Relaxed structures: Ni

In pure Ni, every Ni atom was replaced by Co, Cu, Pd or Pt. Each began in the structure of Ni, and the atoms and the lattice relaxed within its symmetry.

Ni (Fm-3m), spin-polarized, relaxed in PBE (CP2K):
{"group": "Fm-3m", "cell": {"a": 3.536}, "sites": [["Ni", "4a", 0, 0, 0]]}
